Relaxed structures: Ba2BiNbO6

Biaxial strain was applied to Ba2BiNbO6 in the (0001) plane. Positive strain is tensile. The atoms and the rest of the lattice relaxed, so that the only stress is the imposed one.

Ba2BiNbO6 (R-3), relaxed in r2SCAN (our DFT code):
{"group": "R-3", "cell": {"a": 6.095, "c": 14.709}, "sites": [["Ba", "6c", 0, 0, 0.2512], ["Bi", "3a", 0, 0, 0], ["Nb", "3b", 0, 0, 0.5], ["O", "18f", 0.0297, 0.5686, 0.2446]]}

Ba2BiNbO6 (R-3), relaxed in r2SCAN+D3(BJ)-ATM (our DFT code):
{"group": "R-3", "cell": {"a": 6.083, "c": 14.667}, "sites": [["Ba", "6c", 0, 0, 0.2511], ["Bi", "3a", 0, 0, 0], ["Nb", "3b", 0, 0, 0.5], ["O", "18f", 0.0296, 0.5691, 0.2447]]}

Ba2BiNbO6 (R-3), relaxed in MS1 (VASP):
{"group": "R-3", "cell": {"a": 6.108, "c": 14.752}, "sites": [["Ba", "6c", 0, 0, 0.2513], ["Bi", "3a", 0, 0, 0], ["Nb", "3b", 0, 0, 0.5], ["O", "18f", 0.0306, 0.5722, 0.2445]]}

Ba2BiNbO6 (R-3), -2% biaxial strain in the (0001) plane, relaxed in r2SCAN (our DFT code):
{"group": "R-3", "cell": {"a": 5.973, "c": 15.044}, "sites": [["Ba", "6c", 0, 0, 0.2487], ["Bi", "3a", 0, 0, 0], ["Nb", "3b", 0, 0, 0.5], ["O", "18f", 0.0249, 0.5627, 0.2429]]}

Ba2BiNbO6 (R-3), -2% biaxial strain in the (0001) plane, relaxed in PBEsol (our DFT code):
{"group": "R-3", "cell": {"a": 5.949, "c": 14.924}, "sites": [["Ba", "6c", 0, 0, 0.2488], ["Bi", "3a", 0, 0, 0], ["Nb", "3b", 0, 0, 0.5], ["O", "18f", 0.0257, 0.4554, 0.2431]]}

Ba2BiNbO6 (R-3), -2% biaxial strain in the (0001) plane, relaxed in r2SCAN+D3(BJ)-ATM (our DFT code):
{"group": "R-3", "cell": {"a": 5.961, "c": 15.004}, "sites": [["Ba", "6c", 0, 0, 0.2488], ["Bi", "3a", 0, 0, 0], ["Nb", "3b", 0, 0, 0.5], ["O", "18f", 0.0248, 0.4616, 0.2429]]}

Ba2BiNbO6 (R-3), -2% biaxial strain in the (0001) plane, relaxed in MS1 (VASP):
{"group": "R-3", "cell": {"a": 5.986, "c": 15.082}, "sites": [["Ba", "6c", 0, 0, 0.2486], ["Bi", "3a", 0, 0, 0], ["Nb", "3b", 0, 0, 0.5], ["O", "18f", 0.0257, 0.4585, 0.2427]]}

Ba2BiNbO6 (R-3), -1% biaxial strain in the (0001) plane, relaxed in r2SCAN (our DFT code):
{"group": "R-3", "cell": {"a": 6.034, "c": 14.868}, "sites": [["Ba", "6c", 0, 0, 0.25], ["Bi", "3a", 0, 0, 0], ["Nb", "3b", 0, 0, 0.5], ["O", "18f", 0.0274, 0.4613, 0.2438]]}

Ba2BiNbO6 (R-3), -1% biaxial strain in the (0001) plane, relaxed in PBEsol (our DFT code):
{"group": "R-3", "cell": {"a": 6.01, "c": 14.735}, "sites": [["Ba", "6c", 0, 0, 0.2505], ["Bi", "3a", 0, 0, 0], ["Nb", "3b", 0, 0, 0.5], ["O", "18f", 0.0285, 0.5737, 0.2442]]}

Ba2BiNbO6 (R-3), -1% biaxial strain in the (0001) plane, relaxed in r2SCAN+D3(BJ)-ATM (our DFT code):
{"group": "R-3", "cell": {"a": 6.022, "c": 14.825}, "sites": [["Ba", "6c", 0, 0, 0.2501], ["Bi", "3a", 0, 0, 0], ["Nb", "3b", 0, 0, 0.5], ["O", "18f", 0.0273, 0.4607, 0.2439]]}

Ba2BiNbO6 (R-3), -1% biaxial strain in the (0001) plane, relaxed in MS1 (VASP):
{"group": "R-3", "cell": {"a": 6.047, "c": 14.907}, "sites": [["Ba", "6c", 0, 0, 0.2501], ["Bi", "3a", 0, 0, 0], ["Nb", "3b", 0, 0, 0.5], ["O", "18f", 0.0283, 0.5701, 0.2437]]}

Ba2BiNbO6 (R-3), +1% biaxial strain in the (0001) plane, relaxed in r2SCAN (our DFT code):
{"group": "R-3", "cell": {"a": 6.156, "c": 14.572}, "sites": [["Ba", "6c", 0, 0, 0.252], ["Bi", "3a", 0, 0, 0], ["Nb", "3b", 0, 0, 0.5], ["O", "18f", 0.0317, 0.5701, 0.2454]]}

Ba2BiNbO6 (R-3), +1% biaxial strain in the (0001) plane, relaxed in PBEsol (our DFT code):
{"group": "R-3", "cell": {"a": 6.131, "c": 14.435}, "sites": [["Ba", "6c", 0, 0, 0.2526], ["Bi", "3a", 0, 0, 0], ["Nb", "3b", 0, 0, 0.5], ["O", "18f", 0.033, 0.5774, 0.2459]]}

Ba2BiNbO6 (R-3), +1% biaxial strain in the (0001) plane, relaxed in r2SCAN+D3(BJ)-ATM (our DFT code):
{"group": "R-3", "cell": {"a": 6.144, "c": 14.528}, "sites": [["Ba", "6c", 0, 0, 0.2519], ["Bi", "3a", 0, 0, 0], ["Nb", "3b", 0, 0, 0.5], ["O", "18f", 0.0316, 0.5708, 0.2455]]}

Ba2BiNbO6 (R-3), +1% biaxial strain in the (0001) plane, relaxed in MS1 (VASP):
{"group": "R-3", "cell": {"a": 6.169, "c": 14.617}, "sites": [["Ba", "6c", 0, 0, 0.2523], ["Bi", "3a", 0, 0, 0], ["Nb", "3b", 0, 0, 0.5], ["O", "18f", 0.0326, 0.5736, 0.2453]]}

Ba2BiNbO6 (R-3), +2% biaxial strain in the (0001) plane, relaxed in r2SCAN (our DFT code):
{"group": "R-3", "cell": {"a": 6.217, "c": 14.448}, "sites": [["Ba", "6c", 0, 0, 0.2528], ["Bi", "3a", 0, 0, 0], ["Nb", "3b", 0, 0, 0.5], ["O", "18f", 0.0336, 0.5711, 0.2461]]}

Ba2BiNbO6 (R-3), +2% biaxial strain in the (0001) plane, relaxed in PBEsol (our DFT code):
{"group": "R-3", "cell": {"a": 6.192, "c": 14.308}, "sites": [["Ba", "6c", 0, 0, 0.2535], ["Bi", "3a", 0, 0, 0], ["Nb", "3b", 0, 0, 0.5], ["O", "18f", 0.035, 0.5786, 0.2466]]}

Ba2BiNbO6 (R-3), +2% biaxial strain in the (0001) plane, relaxed in r2SCAN+D3(BJ)-ATM (our DFT code):
{"group": "R-3", "cell": {"a": 6.205, "c": 14.405}, "sites": [["Ba", "6c", 0, 0, 0.2526], ["Bi", "3a", 0, 0, 0], ["Nb", "3b", 0, 0, 0.5], ["O", "18f", 0.0334, 0.5717, 0.2461]]}

Ba2BiNbO6 (R-3), +2% biaxial strain in the (0001) plane, relaxed in MS1 (VASP):
{"group": "R-3", "cell": {"a": 6.23, "c": 14.497}, "sites": [["Ba", "6c", 0, 0, 0.2532], ["Bi", "3a", 0, 0, 0], ["Nb", "3b", 0, 0, 0.5], ["O", "18f", 0.0345, 0.5742, 0.246]]}

Ba2BiNbO6 (R-3), +2% biaxial strain in the (0001) plane, other dimensions held, relaxed in r2SCAN (our DFT code):
{"group": "R-3", "cell": {"a": 6.217, "c": 14.71}, "sites": [["Ba", "6c", 0, 0, 0.2528], ["Bi", "3a", 0, 0, 0], ["Nb", "3b", 0, 0, 0.5], ["O", "18f", 0.0328, 0.5683, 0.2453]]}

Ba2BiNbO6 (R-3), +2% biaxial strain in the (0001) plane, other dimensions held, relaxed in PBEsol (our DFT code):
{"group": "R-3", "cell": {"a": 6.192, "c": 14.573}, "sites": [["Ba", "6c", 0, 0, 0.2537], ["Bi", "3a", 0, 0, 0], ["Nb", "3b", 0, 0, 0.5], ["O", "18f", 0.0341, 0.5759, 0.2458]]}

Ba2BiNbO6 (R-3), +2% biaxial strain in the (0001) plane, other dimensions held, relaxed in r2SCAN+D3(BJ)-ATM (our DFT code):
{"group": "R-3", "cell": {"a": 6.205, "c": 14.667}, "sites": [["Ba", "6c", 0, 0, 0.2526], ["Bi", "3a", 0, 0, 0], ["Nb", "3b", 0, 0, 0.5], ["O", "18f", 0.0326, 0.5687, 0.2453]]}

Ba2BiNbO6 (R-3), +2% biaxial strain in the (0001) plane, other dimensions held, relaxed in MS1 (VASP):
{"group": "R-3", "cell": {"a": 6.23, "c": 14.753}, "sites": [["Ba", "6c", 0, 0, 0.2532], ["Bi", "3a", 0, 0, 0], ["Nb", "3b", 0, 0, 0.5], ["O", "18f", 0.0337, 0.5716, 0.2452]]}
